Relaxed structures: HfTiGe2O8

The amount of S in HfTiGe2O8 was varied, by putting it in place of one O atom (next to 1 Ge and 2 Ti) in cells of 48, 24 and 12 atoms. In each cell the atoms and the lattice relaxed.

HfTiGe2O8 (Pmmm), relaxed in LDA (VASP):
{"group": "Pmmm", "cell": {"a": 2.951, "b": 6.411, "c": 6.478}, "sites": [["Ge", "1b", 0.5, 0, 0], ["Ge", "1h", 0.5, 0.5, 0.5], ["Hf", "1c", 0, 0, 0.5], ["O", "2o", 0.5, 0.3014, 0], ["O", "2p", 0.5, 0.2113, 0.5], ["O", "2q", 0, 0, 0.1841], ["O", "2r", 0, 0.5, 0.308], ["Ti", "1e", 0, 0.5, 0]]}

HfTiGe2O8 (Pmmm), relaxed in HSE12+SOC (our DFT code):
{"group": "Pmmm", "cell": {"a": 2.963, "b": 6.421, "c": 6.505}, "sites": [["Ge", "1b", 0.5, 0, 0], ["Ge", "1h", 0.5, 0.5, 0.5], ["Hf", "1c", 0, 0, 0.5], ["O", "2o", 0.5, 0.302, 0], ["O", "2p", 0.5, 0.2125, 0.5], ["O", "2q", 0, 0, 0.1819], ["O", "2r", 0, 0.5, 0.3093], ["Ti", "1e", 0, 0.5, 0]]}

S substituting for O (next to 1 Ge and 2 Ti) in HfTiGe2O8 (Pmmm), 3.12% S, relaxed in HSE06 (our DFT code):
{"group": "Fmm2", "cell": {"a": 11.932, "b": 13.06, "c": 13.12}, "sites": [["Ge", "4a", 0, 0, 0.1495], ["Ge", "4a", 0, 0, 0.6211], ["Ge", "8b", 0.25, 0.25, 0.3722], ["Ge", "8c", 0, 0.2499, 0.373], ["Ge", "8d", 0.2491, 0, 0.1206], ["Hf", "16e", 0.1253, 0.2491, 0.1234], ["O", "4a", 0, 0, 0.2853], ["O", "4a", 0, 0, 0.4773], ["O", "4a", 0, 0, 0.7716], ["O", "8b", 0.25, 0.25, 0.0174], ["O", "8b", 0.25, 0.25, 0.2285], ["O", "8c", 0, 0.2465, 0.0173], ["O", "8c", 0, 0.2485, 0.2287], ["O", "8d", 0.2419, 0, 0.2784], ["O", "8d", 0.2484, 0, 0.4747], ["O", "16e", 0.1244, 0.155, 0.376], ["O", "16e", 0.1254, 0.0906, 0.6261], ["O", "16e", 0.1269, 0.1557, 0.8683], ["O", "16e", 0.1294, 0.0916, 0.1343], ["S", "4a", 0, 0, 0.9823], ["Ti", "8d", 0.1278, 0, 0.3826], ["Ti", "8d", 0.13, 0, 0.857]]}

S substituting for O (next to 1 Ge and 2 Ti) in HfTiGe2O8 (Pmmm), 3.12% S, relaxed in PBEsol (our DFT code):
{"group": "Fmm2", "cell": {"a": 11.939, "b": 13.089, "c": 13.17}, "sites": [["Ge", "4a", 0, 0, 0.15], ["Ge", "4a", 0, 0, 0.621], ["Ge", "8b", 0.25, 0.25, 0.3721], ["Ge", "8c", 0, 0.25, 0.8729], ["Ge", "8d", 0.2491, 0, 0.1209], ["Hf", "16e", 0.1253, 0.2493, 0.1233], ["O", "4a", 0, 0, 0.286], ["O", "4a", 0, 0, 0.4772], ["O", "4a", 0, 0, 0.7717], ["O", "8b", 0.25, 0.25, 0.0178], ["O", "8b", 0.25, 0.25, 0.2279], ["O", "8c", 0, 0.2459, 0.0177], ["O", "8c", 0, 0.2486, 0.2281], ["O", "8d", 0.241, 0, 0.2781], ["O", "8d", 0.249, 0, 0.4749], ["O", "16e", 0.1244, 0.1547, 0.3761], ["O", "16e", 0.1254, 0.0914, 0.6262], ["O", "16e", 0.1269, 0.1549, 0.8681], ["O", "16e", 0.1291, 0.0922, 0.1344], ["S", "4a", 0, 0, 0.9824], ["Ti", "8d", 0.1281, 0, 0.3826], ["Ti", "8d", 0.1298, 0, 0.8571]]}

S substituting for O (next to 1 Ge and 2 Ti) in HfTiGe2O8 (Pmmm), 3.12% S, relaxed in r2SCAN (our DFT code):
{"group": "Fmm2", "cell": {"a": 11.948, "b": 13.081, "c": 13.138}, "sites": [["Ge", "4a", 0, 0, 0.1496], ["Ge", "4a", 0, 0, 0.6214], ["Ge", "8b", 0.25, 0.25, 0.3721], ["Ge", "8c", 0, 0.2498, 0.3728], ["Ge", "8d", 0.2491, 0, 0.1215], ["Hf", "16e", 0.1253, 0.2493, 0.1233], ["O", "4a", 0, 0, 0.2852], ["O", "4a", 0, 0, 0.4779], ["O", "4a", 0, 0, 0.7708], ["O", "8b", 0.25, 0.25, 0.0172], ["O", "8b", 0.25, 0.25, 0.2284], ["O", "8c", 0, 0.2463, 0.0172], ["O", "8c", 0, 0.2486, 0.2286], ["O", "8d", 0.2416, 0, 0.2774], ["O", "8d", 0.2487, 0, 0.4755], ["O", "16e", 0.1244, 0.1549, 0.3759], ["O", "16e", 0.1254, 0.091, 0.6262], ["O", "16e", 0.127, 0.1556, 0.8681], ["O", "16e", 0.1292, 0.092, 0.1345], ["S", "4a", 0, 0, 0.9825], ["Ti", "8d", 0.1279, 0, 0.3828], ["Ti", "8d", 0.1299, 0, 0.857]]}

S substituting for O (next to 1 Ge and 2 Ti) in HfTiGe2O8 (Pmmm), 3.12% S, relaxed in HSE12+SOC (our DFT code):
{"group": "Fmm2", "cell": {"a": 11.91, "b": 13.02, "c": 13.076}, "sites": [["Ge", "4a", 0, 0, 0.1495], ["Ge", "4a", 0, 0, 0.6214], ["Ge", "8b", 0.25, 0.25, 0.3722], ["Ge", "8c", 0, 0.2499, 0.3729], ["Ge", "8d", 0.249, 0, 0.1209], ["Hf", "16e", 0.1253, 0.2492, 0.1233], ["O", "4a", 0, 0, 0.2853], ["O", "4a", 0, 0, 0.4775], ["O", "4a", 0, 0, 0.7714], ["O", "8b", 0.25, 0.25, 0.0171], ["O", "8b", 0.25, 0.25, 0.2286], ["O", "8c", 0, 0.2465, 0.0171], ["O", "8c", 0, 0.2485, 0.2288], ["O", "8d", 0.242, 0, 0.2781], ["O", "8d", 0.2485, 0, 0.4748], ["O", "16e", 0.1243, 0.1549, 0.3759], ["O", "16e", 0.1255, 0.0905, 0.6261], ["O", "16e", 0.127, 0.1557, 0.8682], ["O", "16e", 0.1293, 0.0915, 0.1344], ["S", "4a", 0, 0, 0.9823], ["Ti", "8d", 0.1277, 0, 0.3826], ["Ti", "8d", 0.1301, 0, 0.857]]}

S substituting for O (next to 1 Ge and 2 Ti) in HfTiGe2O8 (Pmmm), 6.25% S, relaxed in HSE06 (our DFT code):
{"group": "Cmm2", "cell": {"a": 6.003, "b": 13.052, "c": 6.683}, "sites": [["Ge", "2a", 0, 0, 0.9554], ["Ge", "2b", 0, 0.5, 0.0192], ["Ge", "4e", 0, 0.2482, 0.5094], ["Hf", "4c", 0.25, 0.25, 0.0056], ["O", "2a", 0, 0, 0.6871], ["O", "2b", 0, 0.5, 0.3058], ["O", "2b", 0, 0.5, 0.6937], ["O", "4e", 0, 0.2436, 0.7972], ["O", "4e", 0, 0.2489, 0.2172], ["O", "8f", 0.2385, 0.4088, 0.9809], ["O", "8f", 0.2447, 0.3441, 0.511], ["S", "2a", 0, 0, 0.2792], ["Ti", "4d", 0.2329, 0.5, 0.5166]]}

S substituting for O (next to 1 Ge and 2 Ti) in HfTiGe2O8 (Pmmm), 6.25% S, relaxed in PBEsol (our DFT code):
{"group": "Cmm2", "cell": {"a": 6.004, "b": 13.08, "c": 6.705}, "sites": [["Ge", "2a", 0, 0, 0.9545], ["Ge", "2b", 0, 0.5, 0.0173], ["Ge", "4e", 0, 0.2481, 0.5099], ["Hf", "4c", 0.25, 0.25, 0.0063], ["O", "2a", 0, 0, 0.6857], ["O", "2b", 0, 0.5, 0.3054], ["O", "2b", 0, 0.5, 0.6955], ["O", "4e", 0, 0.2434, 0.7987], ["O", "4e", 0, 0.2488, 0.2168], ["O", "8f", 0.239, 0.408, 0.9806], ["O", "8f", 0.2447, 0.3447, 0.5113], ["S", "2a", 0, 0, 0.2788], ["Ti", "4d", 0.2328, 0.5, 0.516]]}

S substituting for O (next to 1 Ge and 2 Ti) in HfTiGe2O8 (Pmmm), 6.25% S, relaxed in r2SCAN (our DFT code):
{"group": "Cmm2", "cell": {"a": 6.011, "b": 13.076, "c": 6.689}, "sites": [["Ge", "2a", 0, 0, 0.9553], ["Ge", "2b", 0, 0.5, 0.0153], ["Ge", "4e", 0, 0.2483, 0.5099], ["Hf", "4c", 0.25, 0.25, 0.006], ["O", "2a", 0, 0, 0.6875], ["O", "2b", 0, 0.5, 0.3041], ["O", "2b", 0, 0.5, 0.6966], ["O", "4e", 0, 0.2436, 0.7975], ["O", "4e", 0, 0.2488, 0.2178], ["O", "8f", 0.2388, 0.4083, 0.9803], ["O", "8f", 0.2446, 0.3442, 0.5115], ["S", "2a", 0, 0, 0.2787], ["Ti", "4d", 0.233, 0.5, 0.5162]]}

S substituting for O (next to 1 Ge and 2 Ti) in HfTiGe2O8 (Pmmm), 6.25% S, relaxed in HSE12+SOC (our DFT code):
{"group": "Cmm2", "cell": {"a": 5.991, "b": 13.012, "c": 6.661}, "sites": [["Ge", "2a", 0, 0, 0.9554], ["Ge", "2b", 0, 0.5, 0.0184], ["Ge", "4e", 0, 0.2483, 0.5096], ["Hf", "4c", 0.25, 0.25, 0.0058], ["O", "2a", 0, 0, 0.6871], ["O", "2b", 0, 0.5, 0.3055], ["O", "2b", 0, 0.5, 0.6942], ["O", "4e", 0, 0.2437, 0.7969], ["O", "4e", 0, 0.2489, 0.2178], ["O", "8f", 0.2386, 0.4089, 0.9806], ["O", "8f", 0.2447, 0.3441, 0.5111], ["S", "2a", 0, 0, 0.2791], ["Ti", "4d", 0.2329, 0.5, 0.5167]]}

S substituting for O (next to 1 Ge and 2 Ti) in HfTiGe2O8 (Pmmm), 12.5% S, relaxed in HSE06 (our DFT code):
12
Lattice="-2.9831 0 0 0 0 7.1684 0 6.5389 0" pbc="T T T"
Hf 0 3.269 0.099
O -1.492 3.269 1.395
S -1.492 0 2.035
Ti 0 0 3.767
O 0 2.065 3.764
O 0 4.474 3.764
Ge -1.492 3.269 3.962
O -1.492 0 4.968
O -1.492 3.269 5.761
Ge -1.492 0 6.845
O 0 1.19 6.909
O 0 5.349 6.909

S substituting for O (next to 1 Ge and 2 Ti) in HfTiGe2O8 (Pmmm), 12.5% S, relaxed in PBEsol (our DFT code):
12
Lattice="-2.9913 0 0 0 0 7.1067 0 6.5424 0" pbc="T T T"
Hf 0 3.271 0.105
O -1.496 3.271 1.432
S -1.496 0 2.005
Ti 0 0 3.735
O 0 2.052 3.719
O 0 4.491 3.719
Ge -1.496 3.271 3.88
O -1.496 0 4.928
O -1.496 3.271 5.718
Ge -1.496 0 6.798
O 0 1.206 6.854
O 0 5.337 6.854

S substituting for O (next to 1 Ge and 2 Ti) in HfTiGe2O8 (Pmmm), 12.5% S, relaxed in r2SCAN (our DFT code):
12
Lattice="-2.9886 0 0 0 0 7.1626 0 6.5453 0" pbc="T T T"
Hf 0 3.273 0.102
O -1.494 3.273 1.408
S -1.494 0 2.021
Ti 0 0 3.762
O 0 2.064 3.762
O 0 4.482 3.762
Ge -1.494 3.273 3.952
O -1.494 0 4.971
O -1.494 3.273 5.758
Ge -1.494 0 6.84
O 0 1.199 6.9
O 0 5.347 6.9

S substituting for O (next to 1 Ge and 2 Ti) in HfTiGe2O8 (Pmmm), 12.5% S, relaxed in LDA (VASP):
12
Lattice="-2.9835 0 0 0 0 6.9215 0 6.4762 0" pbc="T T T"
Hf 0 3.238 0.093
O -1.492 3.238 1.48
S -1.492 0 1.951
Ti 0 0 3.648
O 0 2.023 3.613
O 0 4.453 3.613
Ge -1.492 3.238 3.673
O -1.492 0 4.807
O -1.492 3.238 5.575
Ge -1.492 0 6.634
O 0 1.202 6.682
O 0 5.274 6.682

S substituting for O (next to 1 Ge and 2 Ti) in HfTiGe2O8 (Pmmm), 12.5% S, relaxed in HSE12+SOC (our DFT code):
12
Lattice="-2.9765 0 0 0 0 7.1399 0 6.5172 0" pbc="T T T"
Hf 0 3.259 0.101
O -1.488 3.259 1.4
S -1.488 0 2.025
O 0 2.059 3.748
O 0 4.458 3.748
Ti 0 0 3.753
Ge -1.488 3.259 3.941
O -1.488 0 4.949
O -1.488 3.259 5.737
Ge -1.488 0 6.817
O 0 1.185 6.881
O 0 5.332 6.881
